Magnetic moments of Nd3Co4Ga4 (I-43m)

The starting structure is that of Eu3Ni4Ga4 (I-43m), with Eu replaced by Nd, and Ni replaced by Co.

VASP relaxed the atoms and the lattice in PBE, with PBE PAW potentials (Co, Ga_d, Nd_3), a 520 eV cutoff, Gaussian smearing of 0.1 eV and 5×5×5 k-points along the computed cell's own vectors. The spins are collinear and spin–orbit coupling is left out, so no moment has an orbital part. An atom's moment is the part within a sphere round it, so the atoms' moments needn't add up to the cell's.

Computing times, on virtual CPUs of a shared Intel Xeon server
Method | k-points | Work | Runs | Total CPU time
PBE (VASP) | 5×5×5 | 1 cell of 11 atoms, relaxed | 5 | 4.3 h
A total includes any relaxation, mostly from another method's geometry, and further runs for band edges, spin states, other properties or references, whose cells and meshes can differ.

The 4f electrons of Nd are frozen in the core, as in Nd³⁺, so no computed moment includes theirs. By Hund's rules the free ion has 3.27 μB, from spin and orbit together, and a crystal's field can lower that. The PBE formation energy is against the pure elements, each relaxed by the same method, and has no fitted corrections. In a test on known compounds, such values lay typically 0.05 eV per atom from measured enthalpies, and over 0.18 in one case of ten. It doesn't show whether the crystal is stable against other compounds.

The crystal is cubic (I-43m). Its 11-atom cell in fractional coordinates:
a, b, c = 6.413, 6.413, 6.413 Å; α, β, γ = 109.47°, 109.47°, 109.47°
Co 0 0 0.2337
Co 0.7663 0.7663 0.7663
Co 0.2337 0 0
Co 0 0.2337 0
Ga 0 0 0.6004
Ga 0.3996 0.3996 0.3996
Ga 0 0.6004 0
Ga 0.6004 0 0
Nd 0.5 0 0.5
Nd 0 0.5 0.5
Nd 0.5 0.5 0

Spin moments in μB, without the 4f electrons of Nd, in the same order of atoms:
PBE: 0.00 0.00 0.00 0.00 0.00 0.00 0.00 0.00 0.00 0.00 0.00

Net spin moment of the 11-atom cell, without the 4f electrons of Nd: PBE gives 0.00 μB
Formation energy: PBE gives −0.433 eV/atom
Volume: PBE gives 18.46 Å³ per atom

In PBE the state given has no atom with a moment of 0.1 μB or more, and no gap or one of under 0.1 eV. Its spins started with sizes of 2.5 μB on Co. The crystal was first relaxed from a start with parallel spins, and two other patterns of signs were then tried at that geometry. Both ended with much the same moments as the first. An order that wasn't tried may lie lower. The relaxation kept the symmetry of the atoms and their starting spins. Any distortions of under 0.02 Å were then averaged out.